Relaxed structures: Sb4Bi3Cl3

In Sb4Bi3Cl3, every Cl atom was replaced by Br or I. Each began in the structure of Sb4Bi3Cl3, and the atoms and the lattice relaxed within its symmetry.

Sb4Bi3Cl3 (C2/m), unstable to distortion according to a learned potential, relaxed in PBE:
{"group": "C2/m", "cell": {"a": 23.964, "b": 3.989, "c": 7.24, "beta": 104.44}, "sites": [["Bi", "2d", 0, 0.5, 0.5], ["Bi", "4i", 0.2268, 0.5, 0.6392], ["Cl", "2a", 0, 0, 0], ["Cl", "4i", 0.18, 0, 0.0686], ["Sb", "4i", 0.087, 0.5, 0.2431], ["Sb", "4i", 0.1097, 0, 0.5566]]}

Sb4Bi3Br3 (C2/m), held on the lattice of Sb4Bi3Cl3, relaxed in PBE:
{"group": "C2/m", "cell": {"a": 23.968, "b": 3.989, "c": 7.241, "beta": 104.46}, "sites": [["Bi", "2d", 0, 0.5, 0.5], ["Bi", "4i", 0.2238, 0.5, 0.6323], ["Br", "2a", 0, 0, 0], ["Br", "4i", 0.1781, 0, 0.0494], ["Sb", "4i", 0.0915, 0.5, 0.2517], ["Sb", "4i", 0.1087, 0, 0.5664]]}
